In2AlP2As (P3m1)

This crystal was derived from Ga2AlP2As (P3m1; itself made from GaP by substitution) by replacing Ga by In.

Method
Structure relaxed by PBE in the program VASP. Also run on that structure: G0W0@PBE (ABINIT). Relaxed separately: the machine-learned potential PET-MAD-S 1.6.

Computing times, on virtual CPUs of a shared server
Method | k-points | One run
PBE (VASP) | 7×7×3 | not given
MS2 (GPAW) | 7×7×3 | 1.9 min on 2 CPUs
PBE0@PBE (GPAW) | 4×4×2 | 60 s on 2 CPUs
G0W0@PBE (ABINIT) | 3×3×1 | not given
PET-MAD-S 1.6 | n/a | under 1 s on 1 CPU
One run is the wall time to compute the 6-atom cell from scratch, at fixed geometry with those k-points, plus any analysis of its bands, orbitals and charges, which differs between methods.

The G0W0@PBE gap is rough, as its k-mesh is coarse. The formation energy's elemental references include orthorhombic P.

Structure
data_In2AlP2As
_symmetry_space_group_name_H-M 'P3m1'
_symmetry_Int_Tables_number 156
_cell_length_a 4.151
_cell_length_b 4.151
_cell_length_c 10.219
_cell_angle_alpha 90
_cell_angle_beta 90
_cell_angle_gamma 120
loop_
_atom_site_label
_atom_site_fract_x
_atom_site_fract_y
_atom_site_fract_z
Al1 0.3333 0.6667 0.3398
P1 0 0 0.7476
P2 0.6667 0.3333 0.4059
In1 0 0 0.9986
In2 0.6667 0.3333 0.6597
As1 0.3333 0.6667 0.0983

Al has 1 As at 2.47 and 3 P at 2.49 Å.

Properties
Band gap (eV): PBE gives 0.50, G0W0@PBE gives 0.90
Formation energy (eV/atom): PBE gives −0.306, PET-MAD-S 1.6 gives −0.443
Volume per atom (Å³): PBE gives 25.41, PET-MAD-S 1.6 gives 24.77
Bulk modulus (GPa): PBE gives 62, PET-MAD-S 1.6 gives 66
Harmonic-mean electron mass (m_e): PBE gives 0.056
Harmonic-mean hole mass (m_e): PBE gives 0.13

In PBE the gap is direct; the valence edge is mainly As p; the conduction edge is mainly P s and In s. The hybrid PBE0@PBE in the program GPAW disagrees on the band gap, giving 1.84 eV.

Stability
At 0 K, PBE finds no imaginary vibration at the zone centre.